Tetragonal Zn2CdPbO4 from first principles

This crystal was built from Mg2CdSnO4 (P4mm; itself made from SnO by substitution) by replacing Sn by Pb, then replacing Mg by Zn.

How was it computed?
VASP relaxed the cell in rev-vdW-DF2, with PBE PAW potentials (O, Zn, Cd, Pb_d), a 520 eV cutoff, Gaussian smearing of 0.1 eV. That geometry also served for the hybrid HSE06 (VASP).

Computing times, on virtual CPUs of a shared server
Method | k-points | One run
rev-vdW-DF2 (VASP) | 9×9×5 | 1.9 min on 2 CPUs
r2SCAN+rVV10 (VASP) | 9×9×5 | 11 min on 2 CPUs
HSE06 (VASP) | 5×5×3 | 3.1 min on 16 CPUs
One run is the wall time to compute the 8-atom cell from scratch, at fixed geometry with those k-points, plus any analysis of its bands, orbitals and charges, which differs between methods.

A machine-learned potential finds that this structure, once disturbed, distorts and gains at least 172 meV per atom. The HSE06 k-mesh misses a band edge, which was reached by a step of 0.47 eV along the rev-vdW-DF2 bands. Spin-orbit coupling is left out of the properties listed below, though the crystal holds Pb.

Where are the atoms?
data_Zn2CdPbO4
_symmetry_space_group_name_H-M 'P4mm'
_symmetry_Int_Tables_number 99
_cell_length_a 4.015
_cell_length_b 4.015
_cell_length_c 7.616
_cell_angle_alpha 90
_cell_angle_beta 90
_cell_angle_gamma 90
loop_
_atom_site_label
_atom_site_fract_x
_atom_site_fract_y
_atom_site_fract_z
O1 0 0.5 0.9554
O2 0 0.5 0.55
Zn1 0 0 0.6196
Zn2 0.5 0.5 0.9046
Cd1 0 0 0.0716
Pb1 0.5 0.5 0.3934

Zn has 4 O at 2.04 to 2.08 Å; Cd has 4 O at 2.19 Å; Pb has 4 O at 2.33 Å.

What does the calculation predict?
Band gap (eV): rev-vdW-DF2 gives 0.00, HSE06 gives 0.94
Formation energy (eV/atom): rev-vdW-DF2 gives −1.043
Volume per atom (Å³): rev-vdW-DF2 gives 15.34

It has no band gap in rev-vdW-DF2.